Relaxed structures: Fe3CoNi4

The amount of Ga in Fe3CoNi4 was varied, by putting it in place of one Ni atom (site 4 of 4) in cells of 32 and 8 atoms. In each cell the atoms and the lattice relaxed.

Fe3CoNi4 (R3m), spin-polarized, relaxed in r2SCAN (doubtful):
{"group": "R3m", "cell": {"a": 2.493, "c": 49.407}, "sites": [["Co", "3a", 0, 0, 0.123], ["Fe", "3a", 0, 0, 0.0002], ["Fe", "3a", 0, 0, 0.4994], ["Fe", "3a", 0, 0, 0.8766], ["Ni", "3a", 0, 0, 0.251], ["Ni", "3a", 0, 0, 0.3749], ["Ni", "3a", 0, 0, 0.6257], ["Ni", "3a", 0, 0, 0.7493]]}

Ga substituting for Ni (site 4 of 4) in Fe3CoNi4 (R3m), 6.25% Ga, spin-polarized, relaxed in PBEsol:
{"group": "R3m", "cell": {"a": 4.941, "c": 48.889}, "sites": [["Co", "3a", 0, 0, 0.8759], ["Co", "9b", 0.1668, 0.3337, 0.2092], ["Fe", "3a", 0, 0, 0.1239], ["Fe", "3a", 0, 0, 0.5007], ["Fe", "3a", 0, 0, 0], ["Fe", "9b", 0.0032, 0.5016, 0.0007], ["Fe", "9b", 0.1667, 0.3333, 0.4573], ["Fe", "9b", 0.1668, 0.3336, 0.834], ["Ga", "3a", 0, 0, 0.6242], ["Ni", "3a", 0, 0, 0.2499], ["Ni", "3a", 0, 0, 0.3748], ["Ni", "3a", 0, 0, 0.7497], ["Ni", "9b", 0.0002, 0.5001, 0.7498], ["Ni", "9b", 0.1669, 0.3338, 0.708], ["Ni", "9b", 0.1669, 0.3339, 0.9584], ["Ni", "9b", 0.1685, 0.337, 0.583]]}

Ga substituting for Ni (site 4 of 4) in Fe3CoNi4 (R3m), 6.25% Ga, spin-polarized, relaxed in r2SCAN:
{"group": "R3m", "cell": {"a": 4.997, "c": 49.57}, "sites": [["Co", "3a", 0, 0, 0.3767], ["Co", "9b", 0.1668, 0.3337, 0.7099], ["Fe", "3a", 0, 0, 0.0005], ["Fe", "3a", 0, 0, 0.4999], ["Fe", "3a", 0, 0, 0.6235], ["Fe", "9b", 0.0025, 0.5013, 0.5006], ["Fe", "9b", 0.1667, 0.3335, 0.3339], ["Fe", "9b", 0.1668, 0.3335, 0.9568], ["Ga", "3a", 0, 0, 0.1238], ["Ni", "3a", 0, 0, 0.2492], ["Ni", "3a", 0, 0, 0.7504], ["Ni", "3a", 0, 0, 0.875], ["Ni", "9b", 0.0001, 0.5, 0.2493], ["Ni", "9b", 0.1671, 0.3342, 0.208], ["Ni", "9b", 0.1674, 0.3348, 0.4585], ["Ni", "9b", 0.1692, 0.3383, 0.0834]]}

Ga substituting for Ni (site 4 of 4) in Fe3CoNi4 (R3m), 25% Ga, spin-polarized, relaxed in PBEsol:
8
Lattice="1.264 2.1893 0 -1.264 2.1893 0 0 -1.4595 16.1132" pbc="T T T"
Fe 0 0 0.057
Ni 0 1.46 2.016
Ni 0 2.919 4.031
Fe 0 0 6
Fe 0 1.46 8.087
Co 0 2.919 10.076
Ni 0 0 12.059
Ga 0 1.46 14.07

Ga substituting for Ni (site 4 of 4) in Fe3CoNi4 (R3m), 25% Ga, spin-polarized, relaxed in r2SCAN:
8
Lattice="1.2925 2.2386 0 -1.2925 2.2386 0 0 -1.4924 16.0586" pbc="T T T"
Fe 0 0 0.06
Ni 0 1.492 2.049
Ni 0 2.985 4.063
Fe 0 0 6.017
Fe 0 1.492 8.063
Co 0 2.985 9.999
Ni 0 0 11.979
Ga 0 1.492 13.975
